Relaxed structures: HfZr3C4

In HfZr3C4, one Hf atom in 4 was replaced by Nb or W. All runs used one cell of 32 atoms, in which the atoms and the lattice relaxed.

Nb substituting for Hf in HfZr3C4 (Pm-3m), 1 in 4, relaxed in PBEsol (VASP):
{"group": "Im-3m", "cell": {"a": 9.287}, "sites": [["C", "8c", 0.25, 0.25, 0.25], ["C", "12d", 0, 0.25, 0.5], ["C", "12e", 0, 0, 0.2463], ["Hf", "6b", 0, 0, 0.5], ["Nb", "2a", 0, 0, 0], ["Zr", "24h", 0, 0.2497, 0.2497]]}

W substituting for Hf in HfZr3C4 (Pm-3m), 1 in 4, relaxed in PBEsol (VASP):
{"group": "Im-3m", "cell": {"a": 9.266}, "sites": [["C", "8c", 0.25, 0.25, 0.25], ["C", "12d", 0, 0.25, 0.5], ["C", "12e", 0, 0, 0.2425], ["Hf", "6b", 0, 0, 0.5], ["W", "2a", 0, 0, 0], ["Zr", "24h", 0, 0.2495, 0.2495]]}
